Ta6TiVCo4 (Amm2)

Ta6TiVCo4 was modelled from Ta2Co (I4/mcm) by replacing 25% of the Ta by Ti in an ordered pattern, then replacing 50% of the Ti by V in an ordered pattern.

Method
Our DFT code relaxed the cell in r2SCAN, with our DFT code's soft PAW datasets, plane waves to 500 eV, Gaussian smearing of 0.1 eV. A copy was also relaxed with the hybrid HSE06 (our DFT code) and PBEsol (our DFT code).

Computing times, on virtual CPUs of a shared AMD EPYC server
Method | k-points | One run
r2SCAN (our DFT code) | 7×6×6 | 2.7 min on 1 CPU
PBEsol (our DFT code) | 7×6×6 | 1.8 min on 1 CPU
r2SCAN-L (VASP) | 7×6×6 | not given
r2SCAN (our DFT code, second run) | 7×6×6 | 2.1 min on 1 CPU
HSE06 (our DFT code) | 7×6×6 | 1.9 min on 8 CPUs
One run is the wall time to compute the 12-atom cell from scratch, at fixed geometry with those k-points, plus any analysis of its bands, orbitals and charges, which differs between methods.

The properties listed below are for a state with no moment on Co. HSE06 tends to make a metal's bands too wide and its moments too large, so a GGA is often nearer to measurement. The density of states is a broadened average over interpolated bands, and can be 20% or more from the value at the Fermi level itself.

Structure
data_Ta6TiVCo4
_symmetry_space_group_name_H-M 'Amm2'
_symmetry_Int_Tables_number 38
_cell_length_a 4.947
_cell_length_b 8.471
_cell_length_c 8.508
_cell_angle_alpha 90
_cell_angle_beta 90
_cell_angle_gamma 90
loop_
_atom_site_label
_atom_site_fract_x
_atom_site_fract_y
_atom_site_fract_z
Co1 0.2516 0.2481 0.2485
Ta1 0.5 0.3381 0
Ta2 0 0.3391 0.4996
V1 0.5 0 0.1613
Ti1 0 0 0.6643
Ta3 0.5 0 0.8458
Ta4 0 0 0.3355

Properties
Property | Method and value
Formation energy (eV/atom) | r2SCAN gives −0.146, HSE06 gives −0.007, PBEsol gives −0.234
Volume per atom (Å³) | r2SCAN gives 14.86, HSE06 gives 14.77, PBEsol gives 14.61
Bulk modulus (GPa) | PBEsol gives 226
Density of states within 0.4 eV of E_F (states/eV per atom) | r2SCAN gives 0.96, HSE06 gives 0.66, PBEsol gives 1.02
Shear modulus (GPa) | PBEsol gives 71
Debye temperature from elasticity (K) | PBEsol gives 315

It has no band gap in r2SCAN, and the states at the Fermi level are mainly Ta d and Co d. It has none in HSE06 either.

Stability
At 0 K, r2SCAN finds no imaginary vibration at the zone centre.